Relaxed structures: LaAs

The amount of Ca in LaAs was varied, by putting it in place of one La atom in cells of 54, 32 and 16 atoms. In each cell the atoms and the lattice relaxed.

Ca substituting for La in LaAs (Fm-3m), 3.7% Ca, relaxed in PBE:
{"group": "Fm-3m", "cell": {"a": 18.576}, "sites": [["As", "4b", 0, 0, 0.5], ["As", "24e", 0, 0, 0.1677], ["As", "32f", 0.1667, 0.1667, 0.1667], ["As", "48i", 0, 0.1669, 0.3331], ["Ca", "4a", 0, 0, 0], ["La", "24e", 0, 0, 0.3328], ["La", "32f", 0.1666, 0.1666, 0.3334], ["La", "48h", 0, 0.1658, 0.1658]]}

Ca substituting for La in LaAs (Fm-3m), 6.25% Ca, relaxed in PBE:
{"group": "Im-3m", "cell": {"a": 12.376}, "sites": [["As", "8c", 0.25, 0.25, 0.25], ["As", "12d", 0, 0.25, 0.5], ["As", "12e", 0, 0, 0.2515], ["Ca", "2a", 0, 0, 0], ["La", "6b", 0, 0, 0.5], ["La", "24h", 0, 0.2488, 0.2488]]}

Ca substituting for La in LaAs (Fm-3m), 12.5% Ca, relaxed in PBE:
{"group": "Fm-3m", "cell": {"a": 12.359}, "sites": [["As", "8c", 0.25, 0.25, 0.25], ["As", "24e", 0, 0, 0.2505], ["Ca", "4a", 0, 0, 0], ["La", "4b", 0, 0, 0.5], ["La", "24d", 0, 0.25, 0.25]]}
